CuC2P3 (Cmcm)

This crystal was built from CuC2N3 (Cmcm) by replacing N by P.

Method
Our DFT code relaxed the cell in rVV10, with our DFT code's soft PAW datasets, plane waves to 420 eV, Gaussian smearing of 0.1 eV. A copy was also relaxed with the hybrid HSE06+D3(BJ) (our DFT code).

Computing times, on virtual CPUs of a shared AMD EPYC server
Method | k-points | One run
rVV10 (our DFT code) | 9×9×2 | 43 s on 1 CPU
r2SCAN+D3(BJ) (our DFT code) | 9×9×2 | 42 s on 1 CPU
TASK (VASP) | 9×9×2 | not given
HSE06+D3(BJ) (our DFT code) | 9×9×2 | 1.7 min on 4 CPUs
One run is the wall time to compute the 12-atom cell from scratch, at fixed geometry with those k-points, plus any analysis of its bands, orbitals and charges, which differs between methods.

An atom moved by 1.7 Å as the cell relaxed, so its bonds may not be those that it was built with. A machine-learned potential finds that this structure, once disturbed, distorts and gains at least 419 meV per atom. rVV10: This metal's shear constants change too much with the k-mesh or smearing to give. The formation energy's elemental references include diamond-cubic C and orthorhombic P. HSE06+D3(BJ) (our DFT code): In tests on layered crystals, this functional made a layer's own lattice about 1% too small, and put the layers about 3% too close. HSE06+D3(BJ) tends to make a metal's bands too wide and its moments too large, so a GGA is often nearer to measurement. The density of states is a broadened average over interpolated bands, and can be 20% or more from the value at the Fermi level itself. The geometry comes from the rVV10 functional, which tends to make lattice constants too large, by up to about 3%.

Structure
data_CuC2P3
_symmetry_space_group_name_H-M 'Cmcm'
_symmetry_Int_Tables_number 63
_cell_length_a 3.741
_cell_length_b 6.356
_cell_length_c 17.022
_cell_angle_alpha 90
_cell_angle_beta 90
_cell_angle_gamma 90
loop_
_atom_site_label
_atom_site_fract_x
_atom_site_fract_y
_atom_site_fract_z
C1 0 0.6219 0.1684
P1 0 0.4671 0.25
P2 0 0.6522 0.0735
Cu1 0 0 0

Properties
Formation energy (eV/atom): rVV10 gives 0.710, HSE06+D3(BJ) gives 0.953
Volume per atom (Å³): rVV10 gives 16.86, HSE06+D3(BJ) gives 14.54
Bulk modulus (GPa): rVV10 gives 41
Density of states within 0.4 eV of E_F (states/eV per atom): rVV10 gives 0.31, HSE06+D3(BJ) gives 0.23

It has no band gap in rVV10, and the states at the Fermi level are mainly P p and C p. It has none in HSE06+D3(BJ) either.

Stability
At 0 K, rVV10 finds no imaginary vibration at the zone centre, though r2SCAN+D3(BJ) in our DFT code finds it unstable against strain. In rVV10 it is unstable against its elements.